NbW4S8Se2 (Cm)

The starting structure is that of WS2 (R3m), with 1/5 of the W replaced by Nb and 1/5 of the S replaced by Se in one ordered arrangement.

Our DFT code relaxed the cell in r2SCAN+rVV10, with our DFT code's soft PAW datasets, plane waves to 500 eV, Gaussian smearing of 0.1 eV. That geometry also served for the hybrid HSE06 (our DFT code). A copy was also relaxed with rVV10 (our DFT code).

Computing times, on virtual CPUs of a shared AMD EPYC server
Method | k-points | One run
r2SCAN+rVV10 (our DFT code) | 9×5×9 | 1.9 min on 4 CPUs
r2SCAN+rVV10 (VASP) | 9×5×9 | not given
rVV10 (our DFT code) | 9×5×9 | 2 min on 2 CPUs
r2SCAN (our DFT code) | 9×5×9 | 4.1 min on 2 CPUs
HSE06 (our DFT code) | 9×5×9 | 7.1 min on 16 CPUs
One run is the wall time to compute the 15-atom cell from scratch, at fixed geometry with those k-points, plus any analysis of its bands, orbitals and charges, which differs between methods.

The formation energy's elemental references include the S8 molecule. HSE06 tends to make a metal's bands too wide and its moments too large, so a GGA is often nearer to measurement. The density of states is a broadened average over interpolated bands, and can be 20% or more from the value at the Fermi level itself. The k-mesh alone can make changes of about 3% in the density of states, so its trend here is hardly resolved.

Formation energy (eV/atom): r2SCAN+rVV10 gives −0.977, rVV10 gives −0.867
Volume per atom (Å³): r2SCAN+rVV10 gives 18.80, rVV10 gives 19.33
Bulk modulus (GPa): rVV10 gives 57
Density of states within 0.4 eV of E_F (states/eV per atom): r2SCAN+rVV10 gives 0.24, HSE06 gives 0.19, rVV10 gives 0.27

It has no band gap in r2SCAN+rVV10, and the states at the Fermi level are mainly W d and Nb d. It has none in HSE06 either.

The crystal is monoclinic (Cm). Its primitive cell in POSCAR format:
NbW4S8Se2
1.0
0 3.2385 0
1.3133 0 -6.3571
-13.6241 -1.6193 -0.3517
S Se Nb W
8 2 1 4
Direct
0.1155 0.4753 0.2309
0.1496 0.0494 0.2993
0.718 0.6909 0.4361
0.753 0.2563 0.5059
0.316 0.8864 0.632
0.35 0.4583 0.6999
0.9479 0.6574 0.8958
0.517 0.2754 0.034
0.9144 0.1085 0.8288
0.5504 0.8261 0.1007
0.2016 0.4037 0.4031
0.8006 0.6066 0.6012
0.3985 0.8043 0.7971
0.999 0.9988 0.9981
0.5998 0.1957 0.1996